Relaxed structures: C10Br8N2

Hydrostatic pressure was applied to C10Br8N2. The atoms and the lattice relaxed at each pressure.

C10Br8N2 (P21/c), relaxed in optPBE-vdW (VASP):
{"group": "P2_1/c", "cell": {"a": 6.156, "b": 10.768, "c": 13.007, "beta": 92.89}, "sites": [["Br", "4e", 0.0609, 0.0533, 0.8502], ["Br", "4e", 0.2138, 0.1628, 0.359], ["Br", "4e", 0.2275, 0.1782, 0.6038], ["Br", "4e", 0.3315, 0.6435, 0.0323], ["C", "4e", 0.2697, 0.7412, 0.2957], ["C", "4e", 0.3282, 0.0337, 0.9302], ["C", "4e", 0.3837, 0.2301, 0.4802], ["C", "4e", 0.4089, 0.5897, 0.4356], ["C", "4e", 0.4273, 0.1297, 0.9896], ["N", "4e", 0.3269, 0.6717, 0.3624]]}

C10Br8N2 (P21/c), relaxed in r2SCAN+D3(BJ)-ATM (our DFT code):
{"group": "P2_1/c", "cell": {"a": 6.091, "b": 10.721, "c": 12.901, "beta": 93.02}, "sites": [["Br", "4e", 0.062, 0.0522, 0.8488], ["Br", "4e", 0.2095, 0.1651, 0.36], ["Br", "4e", 0.2285, 0.1793, 0.6035], ["Br", "4e", 0.3351, 0.6439, 0.0329], ["C", "4e", 0.2635, 0.7407, 0.2972], ["C", "4e", 0.327, 0.0333, 0.9299], ["C", "4e", 0.3819, 0.2305, 0.4801], ["C", "4e", 0.4083, 0.5899, 0.4361], ["C", "4e", 0.4266, 0.1292, 0.9891], ["N", "4e", 0.325, 0.6721, 0.3634]]}

C10Br8N2 (P21/c), relaxed in HSE06+D3(BJ) (our DFT code):
{"group": "P2_1/c", "cell": {"a": 6.046, "b": 10.666, "c": 12.773, "beta": 92.79}, "sites": [["Br", "4e", 0.0615, 0.0538, 0.8484], ["Br", "4e", 0.2117, 0.164, 0.3603], ["Br", "4e", 0.2311, 0.1773, 0.6041], ["Br", "4e", 0.3336, 0.6441, 0.0332], ["C", "4e", 0.2627, 0.7413, 0.2962], ["C", "4e", 0.3265, 0.0338, 0.9296], ["C", "4e", 0.3833, 0.2296, 0.4805], ["C", "4e", 0.4078, 0.5897, 0.4357], ["C", "4e", 0.4271, 0.1294, 0.9895], ["N", "4e", 0.3235, 0.672, 0.3623]]}

C10Br8N2 (P21/c), at 1 GPa, relaxed in r2SCAN+D3(BJ) (our DFT code):
{"group": "P2_1/c", "cell": {"a": 5.904, "b": 10.437, "c": 12.461, "beta": 91.65}, "sites": [["Br", "4e", 0.0506, 0.0487, 0.8468], ["Br", "4e", 0.2008, 0.1596, 0.3528], ["Br", "4e", 0.2068, 0.1727, 0.6046], ["Br", "4e", 0.336, 0.6377, 0.037], ["C", "4e", 0.2855, 0.7464, 0.7916], ["C", "4e", 0.3241, 0.0318, 0.9277], ["C", "4e", 0.3718, 0.2255, 0.4777], ["C", "4e", 0.4123, 0.5934, 0.4339], ["C", "4e", 0.4203, 0.1314, 0.9885], ["N", "4e", 0.3342, 0.6789, 0.3588]]}

C10Br8N2 (P21/c), at 1 GPa, relaxed in rVV10 (our DFT code):
{"group": "P2_1/c", "cell": {"a": 5.892, "b": 10.424, "c": 12.378, "beta": 91.93}, "sites": [["Br", "4e", 0.0413, 0.0519, 0.8462], ["Br", "4e", 0.1966, 0.1539, 0.3522], ["Br", "4e", 0.2072, 0.1701, 0.6094], ["Br", "4e", 0.3298, 0.6365, 0.037], ["C", "4e", 0.2869, 0.7446, 0.7874], ["C", "4e", 0.3216, 0.0328, 0.9274], ["C", "4e", 0.3716, 0.224, 0.4793], ["C", "4e", 0.4105, 0.5932, 0.4321], ["C", "4e", 0.4194, 0.1325, 0.9897], ["N", "4e", 0.3309, 0.6785, 0.3552]]}

C10Br8N2 (P21/c), at 1 GPa, relaxed in optPBE-vdW (VASP):
{"group": "P2_1/c", "cell": {"a": 5.985, "b": 10.52, "c": 12.614, "beta": 91.76}, "sites": [["Br", "4e", 0.0507, 0.0501, 0.8481], ["Br", "4e", 0.2043, 0.158, 0.3532], ["Br", "4e", 0.209, 0.1728, 0.6052], ["Br", "4e", 0.3327, 0.6382, 0.0362], ["C", "4e", 0.2877, 0.7472, 0.7913], ["C", "4e", 0.3254, 0.0324, 0.9282], ["C", "4e", 0.3745, 0.2259, 0.4784], ["C", "4e", 0.4122, 0.5928, 0.4337], ["C", "4e", 0.4215, 0.1315, 0.989], ["N", "4e", 0.3343, 0.6777, 0.3584]]}

C10Br8N2 (P21/c), at 1 GPa, relaxed in r2SCAN+D3(BJ)-ATM (our DFT code):
{"group": "P2_1/c", "cell": {"a": 5.919, "b": 10.459, "c": 12.497, "beta": 91.77}, "sites": [["Br", "4e", 0.0517, 0.0487, 0.8468], ["Br", "4e", 0.2013, 0.1603, 0.3531], ["Br", "4e", 0.2084, 0.1733, 0.6042], ["Br", "4e", 0.3362, 0.6382, 0.0369], ["C", "4e", 0.2837, 0.7471, 0.7924], ["C", "4e", 0.3243, 0.0318, 0.9278], ["C", "4e", 0.3725, 0.226, 0.4777], ["C", "4e", 0.412, 0.5932, 0.4342], ["C", "4e", 0.4208, 0.1312, 0.9884], ["N", "4e", 0.3336, 0.6785, 0.3593]]}

C10Br8N2 (P21/c), at 1 GPa, relaxed in HSE06+D3(BJ) (our DFT code):
{"group": "P2_1/c", "cell": {"a": 5.882, "b": 10.412, "c": 12.4, "beta": 91.66}, "sites": [["Br", "4e", 0.0512, 0.0501, 0.8466], ["Br", "4e", 0.2022, 0.1595, 0.3543], ["Br", "4e", 0.211, 0.1718, 0.605], ["Br", "4e", 0.3361, 0.6385, 0.0367], ["C", "4e", 0.2824, 0.7471, 0.7914], ["C", "4e", 0.3236, 0.0322, 0.9276], ["C", "4e", 0.3731, 0.2254, 0.4784], ["C", "4e", 0.4118, 0.5929, 0.4337], ["C", "4e", 0.4208, 0.1312, 0.9889], ["N", "4e", 0.3325, 0.6783, 0.3583]]}

C10Br8N2 (P21/c), at 1 GPa, relaxed in LDA (CP2K):
{"group": "P2_1/c", "cell": {"a": 5.772, "b": 10.254, "c": 12.131, "beta": 92.43}, "sites": [["Br", "4e", 0.0353, 0.0599, 0.8457], ["Br", "4e", 0.1951, 0.1493, 0.3565], ["Br", "4e", 0.2187, 0.1687, 0.6165], ["Br", "4e", 0.3223, 0.6361, 0.0341], ["C", "4e", 0.2693, 0.7451, 0.785], ["C", "4e", 0.3174, 0.0351, 0.9281], ["C", "4e", 0.3756, 0.2219, 0.4831], ["C", "4e", 0.4041, 0.5924, 0.431], ["C", "4e", 0.4212, 0.134, 0.9915], ["N", "4e", 0.3185, 0.6765, 0.3534]]}

C10Br8N2 (P21/c), at 2 GPa, relaxed in r2SCAN+D3(BJ) (our DFT code):
{"group": "P2_1/c", "cell": {"a": 5.806, "b": 10.307, "c": 12.221, "beta": 91.03}, "sites": [["Br", "4e", 0.043, 0.0495, 0.8473], ["Br", "4e", 0.2, 0.17, 0.6068], ["Br", "4e", 0.2003, 0.1556, 0.3503], ["Br", "4e", 0.3323, 0.6353, 0.0373], ["C", "4e", 0.2938, 0.742, 0.7877], ["C", "4e", 0.3223, 0.0321, 0.9268], ["C", "4e", 0.3699, 0.2229, 0.4777], ["C", "4e", 0.4124, 0.5943, 0.4324], ["C", "4e", 0.4189, 0.1327, 0.9887], ["N", "4e", 0.3354, 0.6806, 0.3556]]}

C10Br8N2 (P21/c), at 2 GPa, relaxed in rVV10 (our DFT code):
{"group": "P2_1/c", "cell": {"a": 5.808, "b": 10.302, "c": 12.187, "beta": 91.39}, "sites": [["Br", "4e", 0.0343, 0.0516, 0.8468], ["Br", "4e", 0.1949, 0.1507, 0.3501], ["Br", "4e", 0.1993, 0.1678, 0.6111], ["Br", "4e", 0.3283, 0.6345, 0.0373], ["C", "4e", 0.2973, 0.7402, 0.7839], ["C", "4e", 0.32, 0.0327, 0.9267], ["C", "4e", 0.3683, 0.2219, 0.4793], ["C", "4e", 0.4115, 0.5942, 0.4307], ["C", "4e", 0.4171, 0.1334, 0.99], ["N", "4e", 0.3338, 0.6804, 0.3523]]}

C10Br8N2 (P21/c), at 2 GPa, relaxed in optPBE-vdW (VASP):
{"group": "P2_1/c", "cell": {"a": 5.879, "b": 10.378, "c": 12.362, "beta": 91.19}, "sites": [["Br", "4e", 0.0425, 0.0501, 0.848], ["Br", "4e", 0.2008, 0.17, 0.6077], ["Br", "4e", 0.2009, 0.1541, 0.3508], ["Br", "4e", 0.3306, 0.6357, 0.037], ["C", "4e", 0.2971, 0.7419, 0.7873], ["C", "4e", 0.3233, 0.0324, 0.9272], ["C", "4e", 0.3707, 0.2233, 0.4784], ["C", "4e", 0.4129, 0.5939, 0.432], ["C", "4e", 0.419, 0.1327, 0.9893], ["N", "4e", 0.3364, 0.6799, 0.355]]}

C10Br8N2 (P21/c), at 2 GPa, relaxed in r2SCAN+D3(BJ)-ATM (our DFT code):
{"group": "P2_1/c", "cell": {"a": 5.818, "b": 10.321, "c": 12.251, "beta": 91.09}, "sites": [["Br", "4e", 0.044, 0.0492, 0.8472], ["Br", "4e", 0.2002, 0.1562, 0.3505], ["Br", "4e", 0.2004, 0.1704, 0.6064], ["Br", "4e", 0.333, 0.6356, 0.0374], ["C", "4e", 0.2931, 0.7424, 0.7882], ["C", "4e", 0.3225, 0.032, 0.9269], ["C", "4e", 0.3699, 0.2233, 0.4777], ["C", "4e", 0.4126, 0.5943, 0.4326], ["C", "4e", 0.4189, 0.1325, 0.9887], ["N", "4e", 0.3356, 0.6805, 0.356]]}

C10Br8N2 (P21/c), at 2 GPa, relaxed in HSE06+D3(BJ) (our DFT code):
{"group": "P2_1/c", "cell": {"a": 5.78, "b": 10.285, "c": 12.156, "beta": 91.08}, "sites": [["Br", "4e", 0.0433, 0.0507, 0.8466], ["Br", "4e", 0.2014, 0.1559, 0.3513], ["Br", "4e", 0.2035, 0.1691, 0.6069], ["Br", "4e", 0.3327, 0.636, 0.0371], ["C", "4e", 0.291, 0.7425, 0.7874], ["C", "4e", 0.3217, 0.0324, 0.9266], ["C", "4e", 0.3708, 0.2228, 0.4782], ["C", "4e", 0.4119, 0.5939, 0.4322], ["C", "4e", 0.4192, 0.1325, 0.9891], ["N", "4e", 0.334, 0.6801, 0.355]]}

C10Br8N2 (P21/c), at 2 GPa, relaxed in LDA (CP2K):
{"group": "P2_1/c", "cell": {"a": 5.681, "b": 10.146, "c": 11.925, "beta": 91.76}, "sites": [["Br", "4e", 0.0269, 0.0601, 0.8471], ["Br", "4e", 0.1967, 0.1466, 0.3531], ["Br", "4e", 0.2096, 0.166, 0.6177], ["Br", "4e", 0.3192, 0.6341, 0.0336], ["C", "4e", 0.285, 0.7411, 0.7803], ["C", "4e", 0.3157, 0.0351, 0.9274], ["C", "4e", 0.3731, 0.22, 0.4829], ["C", "4e", 0.4051, 0.5932, 0.4293], ["C", "4e", 0.4193, 0.1349, 0.9919], ["N", "4e", 0.3222, 0.6779, 0.3497]]}

C10Br8N2 (P21/c), at 3 GPa, relaxed in r2SCAN+D3(BJ) (our DFT code):
{"group": "P2_1/c", "cell": {"a": 5.738, "b": 10.19, "c": 12.053, "beta": 90.57}, "sites": [["Br", "4e", 0.0375, 0.0492, 0.8476], ["Br", "4e", 0.1932, 0.168, 0.608], ["Br", "4e", 0.1975, 0.1524, 0.3482], ["Br", "4e", 0.3317, 0.6334, 0.0389], ["C", "4e", 0.3019, 0.7368, 0.7856], ["C", "4e", 0.321, 0.0318, 0.9261], ["C", "4e", 0.3666, 0.2209, 0.4772], ["C", "4e", 0.4132, 0.5956, 0.4314], ["C", "4e", 0.4169, 0.1336, 0.9887], ["N", "4e", 0.3375, 0.6831, 0.3537]]}

C10Br8N2 (P21/c), at 3 GPa, relaxed in rVV10 (our DFT code):
{"group": "P2_1/c", "cell": {"a": 5.747, "b": 10.2, "c": 12.037, "beta": 91.0}, "sites": [["Br", "4e", 0.0289, 0.052, 0.8476], ["Br", "4e", 0.1938, 0.1475, 0.3486], ["Br", "4e", 0.1943, 0.1663, 0.6126], ["Br", "4e", 0.3266, 0.6331, 0.0382], ["C", "4e", 0.3045, 0.7362, 0.7819], ["C", "4e", 0.3186, 0.0327, 0.9262], ["C", "4e", 0.3662, 0.2201, 0.4793], ["C", "4e", 0.4118, 0.595, 0.4297], ["C", "4e", 0.4157, 0.1343, 0.9902], ["N", "4e", 0.3348, 0.6821, 0.3504]]}

C10Br8N2 (P21/c), at 3 GPa, relaxed in optPBE-vdW (VASP):
{"group": "P2_1/c", "cell": {"a": 5.804, "b": 10.264, "c": 12.179, "beta": 90.8}, "sites": [["Br", "4e", 0.0361, 0.0503, 0.8483], ["Br", "4e", 0.1949, 0.168, 0.6096], ["Br", "4e", 0.1982, 0.1507, 0.3491], ["Br", "4e", 0.3291, 0.6339, 0.0379], ["C", "4e", 0.3043, 0.7375, 0.7846], ["C", "4e", 0.3216, 0.0324, 0.9265], ["C", "4e", 0.3678, 0.2212, 0.4785], ["C", "4e", 0.4133, 0.5949, 0.4308], ["C", "4e", 0.4171, 0.1337, 0.9896], ["N", "4e", 0.3375, 0.6818, 0.3526]]}

C10Br8N2 (P21/c), at 3 GPa, relaxed in r2SCAN+D3(BJ)-ATM (our DFT code):
{"group": "P2_1/c", "cell": {"a": 5.748, "b": 10.204, "c": 12.079, "beta": 90.62}, "sites": [["Br", "4e", 0.0383, 0.0489, 0.8475], ["Br", "4e", 0.1936, 0.1684, 0.6077], ["Br", "4e", 0.1975, 0.153, 0.3485], ["Br", "4e", 0.3322, 0.6337, 0.0387], ["C", "4e", 0.3013, 0.7374, 0.7859], ["C", "4e", 0.3212, 0.0318, 0.9262], ["C", "4e", 0.3667, 0.2213, 0.4773], ["C", "4e", 0.4134, 0.5955, 0.4315], ["C", "4e", 0.4169, 0.1334, 0.9887], ["N", "4e", 0.3378, 0.6829, 0.3539]]}

C10Br8N2 (P21/c), at 3 GPa, relaxed in HSE06+D3(BJ) (our DFT code):
{"group": "P2_1/c", "cell": {"a": 5.71, "b": 10.17, "c": 11.986, "beta": 90.64}, "sites": [["Br", "4e", 0.0375, 0.0501, 0.8468], ["Br", "4e", 0.1962, 0.167, 0.6081], ["Br", "4e", 0.1983, 0.1531, 0.3491], ["Br", "4e", 0.3323, 0.634, 0.0384], ["C", "4e", 0.2995, 0.7376, 0.785], ["C", "4e", 0.3202, 0.0321, 0.9258], ["C", "4e", 0.3672, 0.2209, 0.4777], ["C", "4e", 0.4129, 0.5951, 0.4311], ["C", "4e", 0.417, 0.1333, 0.989], ["N", "4e", 0.3365, 0.6826, 0.353]]}

C10Br8N2 (P21/c), at 3 GPa, relaxed in LDA (CP2K):
{"group": "P2_1/c", "cell": {"a": 5.612, "b": 10.066, "c": 11.774, "beta": 91.35}, "sites": [["Br", "4e", 0.02, 0.0601, 0.8481], ["Br", "4e", 0.1968, 0.1449, 0.3506], ["Br", "4e", 0.2027, 0.1642, 0.6186], ["Br", "4e", 0.3176, 0.6327, 0.0329], ["C", "4e", 0.2966, 0.739, 0.776], ["C", "4e", 0.3145, 0.0351, 0.9267], ["C", "4e", 0.3706, 0.2187, 0.4829], ["C", "4e", 0.4059, 0.5938, 0.428], ["C", "4e", 0.4176, 0.1355, 0.9921], ["N", "4e", 0.3253, 0.6789, 0.3469]]}
